Relaxed structures: ZrRuRhGa

In ZrRuRhGa, one Zr atom in 8 was replaced by Ti, Hf or W. All runs used one cell of 32 atoms, in which the atoms and the lattice relaxed.

ZrRuRhGa (F-43m), relaxed in r2SCAN:
{"group": "F-43m", "cell": {"a": 6.265}, "sites": [["Ga", "4b", 0, 0, 0.5], ["Rh", "4c", 0.25, 0.25, 0.25], ["Ru", "4d", 0.25, 0.25, 0.75], ["Zr", "4a", 0, 0, 0]]}

ZrRuRhGa (F-43m), relaxed in HSE06:
{"group": "F-43m", "cell": {"a": 6.246}, "sites": [["Ga", "4b", 0, 0, 0.5], ["Rh", "4c", 0.25, 0.25, 0.25], ["Ru", "4d", 0.25, 0.25, 0.75], ["Zr", "4a", 0, 0, 0]]}

ZrRuRhGa (F-43m), relaxed in HSE12:
{"group": "F-43m", "cell": {"a": 6.237}, "sites": [["Ga", "4b", 0, 0, 0.5], ["Rh", "4c", 0.25, 0.25, 0.25], ["Ru", "4d", 0.25, 0.25, 0.75], ["Zr", "4a", 0, 0, 0]]}

Ti substituting for Zr in ZrRuRhGa (F-43m), 1 in 8, relaxed in r2SCAN:
{"group": "F-43m", "cell": {"a": 12.479}, "sites": [["Ga", "4c", 0.25, 0.25, 0.25], ["Ga", "4d", 0.25, 0.25, 0.75], ["Ga", "24f", 0, 0, 0.2485], ["Rh", "16e", 0.1227, 0.1227, 0.8773], ["Rh", "16e", 0.125, 0.125, 0.375], ["Ru", "16e", 0.1222, 0.1222, 0.1222], ["Ru", "16e", 0.125, 0.125, 0.625], ["Ti", "4a", 0, 0, 0], ["Zr", "4b", 0, 0, 0.5], ["Zr", "24g", 0, 0.25, 0.25]]}

Ti substituting for Zr in ZrRuRhGa (F-43m), 1 in 8, relaxed in PBEsol:
{"group": "F-43m", "cell": {"a": 12.41}, "sites": [["Ga", "4c", 0.25, 0.25, 0.25], ["Ga", "4d", 0.25, 0.25, 0.75], ["Ga", "24f", 0, 0, 0.2487], ["Rh", "16e", 0.1227, 0.1227, 0.8772], ["Rh", "16e", 0.1251, 0.1251, 0.3749], ["Ru", "16e", 0.1222, 0.1222, 0.1222], ["Ru", "16e", 0.125, 0.125, 0.625], ["Ti", "4a", 0, 0, 0], ["Zr", "4b", 0, 0, 0.5], ["Zr", "24g", 0, 0.25, 0.75]]}

Ti substituting for Zr in ZrRuRhGa (F-43m), 1 in 8, relaxed in HSE06:
{"group": "F-43m", "cell": {"a": 12.441}, "sites": [["Ga", "4c", 0.25, 0.25, 0.25], ["Ga", "4d", 0.25, 0.25, 0.75], ["Ga", "24f", 0, 0, 0.2484], ["Rh", "16e", 0.1228, 0.1228, 0.8772], ["Rh", "16e", 0.125, 0.125, 0.375], ["Ru", "16e", 0.1223, 0.1223, 0.1223], ["Ru", "16e", 0.1249, 0.1249, 0.6249], ["Ti", "4a", 0, 0, 0], ["Zr", "4b", 0, 0, 0.5], ["Zr", "24g", 0, 0.25, 0.25]]}

Hf substituting for Zr in ZrRuRhGa (F-43m), 1 in 8, relaxed in r2SCAN:
{"group": "F-43m", "cell": {"a": 12.521}, "sites": [["Ga", "4c", 0.25, 0.25, 0.25], ["Ga", "4d", 0.25, 0.25, 0.75], ["Ga", "24f", 0, 0, 0.2498], ["Hf", "4a", 0, 0, 0], ["Rh", "16e", 0.1245, 0.1245, 0.8755], ["Rh", "16e", 0.125, 0.125, 0.375], ["Ru", "16e", 0.1246, 0.1246, 0.1246], ["Ru", "16e", 0.125, 0.125, 0.625], ["Zr", "4b", 0, 0, 0.5], ["Zr", "24g", 0, 0.25, 0.75]]}

Hf substituting for Zr in ZrRuRhGa (F-43m), 1 in 8, relaxed in PBEsol:
{"group": "F-43m", "cell": {"a": 12.453}, "sites": [["Ga", "4c", 0.25, 0.25, 0.25], ["Ga", "4d", 0.25, 0.25, 0.75], ["Ga", "24f", 0, 0, 0.25], ["Hf", "4a", 0, 0, 0], ["Rh", "16e", 0.1246, 0.1246, 0.8754], ["Rh", "16e", 0.125, 0.125, 0.375], ["Ru", "16e", 0.1247, 0.1247, 0.1247], ["Ru", "16e", 0.125, 0.125, 0.625], ["Zr", "4b", 0, 0, 0.5], ["Zr", "24g", 0, 0.25, 0.75]]}

Hf substituting for Zr in ZrRuRhGa (F-43m), 1 in 8, relaxed in HSE06:
{"group": "F-43m", "cell": {"a": 12.487}, "sites": [["Ga", "4c", 0.25, 0.25, 0.25], ["Ga", "4d", 0.25, 0.25, 0.75], ["Ga", "24f", 0, 0, 0.25], ["Hf", "4a", 0, 0, 0], ["Rh", "16e", 0.1247, 0.1247, 0.8753], ["Rh", "16e", 0.125, 0.125, 0.375], ["Ru", "16e", 0.1247, 0.1247, 0.1247], ["Ru", "16e", 0.125, 0.125, 0.625], ["Zr", "4b", 0, 0, 0.5], ["Zr", "24g", 0, 0.25, 0.75]]}

W substituting for Zr in ZrRuRhGa (F-43m), 1 in 8, relaxed in r2SCAN:
{"group": "F-43m", "cell": {"a": 12.498}, "sites": [["Ga", "4c", 0.25, 0.25, 0.25], ["Ga", "4d", 0.25, 0.25, 0.75], ["Ga", "24f", 0, 0, 0.2508], ["Rh", "16e", 0.1236, 0.1236, 0.8764], ["Rh", "16e", 0.1257, 0.1257, 0.3743], ["Ru", "16e", 0.1194, 0.1194, 0.1194], ["Ru", "16e", 0.1251, 0.1251, 0.6251], ["W", "4a", 0, 0, 0], ["Zr", "4b", 0, 0, 0.5], ["Zr", "24g", 0, 0.25, 0.25]]}

W substituting for Zr in ZrRuRhGa (F-43m), 1 in 8, relaxed in PBEsol:
{"group": "F-43m", "cell": {"a": 12.431}, "sites": [["Ga", "4c", 0.25, 0.25, 0.25], ["Ga", "4d", 0.25, 0.25, 0.75], ["Ga", "24f", 0, 0, 0.251], ["Rh", "16e", 0.1237, 0.1237, 0.8763], ["Rh", "16e", 0.1258, 0.1258, 0.3742], ["Ru", "16e", 0.1195, 0.1195, 0.1195], ["Ru", "16e", 0.125, 0.125, 0.625], ["W", "4a", 0, 0, 0], ["Zr", "4b", 0, 0, 0.5], ["Zr", "24g", 0, 0.25, 0.75]]}

W substituting for Zr in ZrRuRhGa (F-43m), 1 in 8, relaxed in HSE06:
{"group": "F-43m", "cell": {"a": 12.46}, "sites": [["Ga", "4c", 0.25, 0.25, 0.25], ["Ga", "4d", 0.25, 0.25, 0.75], ["Ga", "24f", 0, 0, 0.2507], ["Rh", "16e", 0.1236, 0.1236, 0.8764], ["Rh", "16e", 0.1257, 0.1257, 0.3743], ["Ru", "16e", 0.1196, 0.1196, 0.1196], ["Ru", "16e", 0.125, 0.125, 0.625], ["W", "4a", 0, 0, 0], ["Zr", "4b", 0, 0, 0.5], ["Zr", "24g", 0, 0.25, 0.25]]}

W substituting for Zr in ZrRuRhGa (F-43m), 1 in 8, relaxed in HSE12:
{"group": "F-43m", "cell": {"a": 12.442}, "sites": [["Ga", "4c", 0.25, 0.25, 0.25], ["Ga", "4d", 0.25, 0.25, 0.75], ["Ga", "24f", 0, 0, 0.2506], ["Rh", "16e", 0.1236, 0.1236, 0.8764], ["Rh", "16e", 0.1256, 0.1256, 0.3744], ["Ru", "16e", 0.1196, 0.1196, 0.1196], ["Ru", "16e", 0.125, 0.125, 0.625], ["W", "4a", 0, 0, 0], ["Zr", "4b", 0, 0, 0.5], ["Zr", "24g", 0.0001, 0.25, 0.25]]}
